Relaxed structures: WMo4As3P2

Biaxial strain was applied to WMo4As3P2 in the (010) plane. Positive strain is tensile. Indices refer to the conventional cell of the ordered crystal (Cm). The atoms and the rest of the lattice relaxed, so that the only stress is the imposed one.

WMo4As3P2 (Cm), relaxed in PBE (VASP):
{"group": "Cm", "cell": {"a": 14.377, "b": 3.305, "c": 6.629, "beta": 96.09}, "sites": [["As", "2a", 0.067, 0.5, 0.7645], ["As", "2a", 0.2633, 0.5, 0.5675], ["As", "2a", 0.3703, 0, 0.966], ["Mo", "2a", 0.0044, 0, 0.0134], ["Mo", "2a", 0.0964, 0.5, 0.3862], ["Mo", "2a", 0.2005, 0, 0.8131], ["Mo", "2a", 0.2985, 0.5, 0.2011], ["P", "2a", 0.168, 0, 0.1698], ["P", "2a", 0.4642, 0.5, 0.3641], ["W", "2a", 0.4007, 0, 0.5877]]}

WMo4As3P2 (Cm), -2% biaxial strain in the (010) plane, relaxed in PBE (VASP):
{"group": "Cm", "cell": {"a": 14.09, "b": 3.37, "c": 6.497, "beta": 96.09}, "sites": [["As", "2a", 0.0676, 0.5, 0.7664], ["As", "2a", 0.2639, 0.5, 0.5691], ["As", "2a", 0.3704, 0, 0.9682], ["Mo", "2a", 0.0037, 0, 0.0105], ["Mo", "2a", 0.0962, 0.5, 0.3856], ["Mo", "2a", 0.2001, 0, 0.8102], ["Mo", "2a", 0.2981, 0.5, 0.1993], ["P", "2a", 0.1682, 0, 0.1712], ["P", "2a", 0.4647, 0.5, 0.3656], ["W", "2a", 0.4003, 0, 0.587]]}

WMo4As3P2 (Cm), -1% biaxial strain in the (010) plane, relaxed in PBE (VASP):
{"group": "Cm", "cell": {"a": 14.233, "b": 3.335, "c": 6.563, "beta": 96.09}, "sites": [["As", "2a", 0.0673, 0.5, 0.7654], ["As", "2a", 0.2636, 0.5, 0.5682], ["As", "2a", 0.3703, 0, 0.967], ["Mo", "2a", 0.0041, 0, 0.012], ["Mo", "2a", 0.0963, 0.5, 0.386], ["Mo", "2a", 0.2003, 0, 0.8117], ["Mo", "2a", 0.2983, 0.5, 0.2003], ["P", "2a", 0.1681, 0, 0.1704], ["P", "2a", 0.4645, 0.5, 0.3649], ["W", "2a", 0.4005, 0, 0.5875]]}

WMo4As3P2 (Cm), +1% biaxial strain in the (010) plane, relaxed in PBE (VASP):
{"group": "Cm", "cell": {"a": 14.521, "b": 3.278, "c": 6.696, "beta": 96.09}, "sites": [["As", "2a", 0.0668, 0.5, 0.7638], ["As", "2a", 0.2631, 0.5, 0.5669], ["As", "2a", 0.3702, 0, 0.9651], ["Mo", "2a", 0.0048, 0, 0.0147], ["Mo", "2a", 0.0964, 0.5, 0.3861], ["Mo", "2a", 0.2007, 0, 0.8144], ["Mo", "2a", 0.2986, 0.5, 0.2017], ["P", "2a", 0.1679, 0, 0.1692], ["P", "2a", 0.4639, 0.5, 0.3635], ["W", "2a", 0.4009, 0, 0.5878]]}

WMo4As3P2 (Cm), +2% biaxial strain in the (010) plane, relaxed in PBE (VASP):
{"group": "Cm", "cell": {"a": 14.665, "b": 3.253, "c": 6.762, "beta": 96.09}, "sites": [["As", "2a", 0.0666, 0.5, 0.7632], ["As", "2a", 0.2629, 0.5, 0.5663], ["As", "2a", 0.3702, 0, 0.9645], ["Mo", "2a", 0.0052, 0, 0.0161], ["Mo", "2a", 0.0964, 0.5, 0.3859], ["Mo", "2a", 0.2008, 0, 0.8157], ["Mo", "2a", 0.2987, 0.5, 0.2023], ["P", "2a", 0.1678, 0, 0.1687], ["P", "2a", 0.4637, 0.5, 0.3629], ["W", "2a", 0.401, 0, 0.5877]]}

WMo4As3P2 (Cm), +2% biaxial strain in the (010) plane, other dimensions held, relaxed in PBE (VASP):
{"group": "Cm", "cell": {"a": 14.665, "b": 3.305, "c": 6.762, "beta": 96.09}, "sites": [["As", "2a", 0.1297, 0.5, 0.0349], ["As", "2a", 0.2368, 0, 0.4333], ["As", "2a", 0.4332, 0, 0.236], ["Mo", "2a", 0.2014, 0, 0.7984], ["Mo", "2a", 0.2994, 0.5, 0.1852], ["Mo", "2a", 0.4036, 0, 0.6144], ["Mo", "2a", 0.4951, 0.5, 0.9845], ["P", "2a", 0.0362, 0, 0.6363], ["P", "2a", 0.3322, 0.5, 0.831], ["W", "2a", 0.0991, 0.5, 0.4127]]}
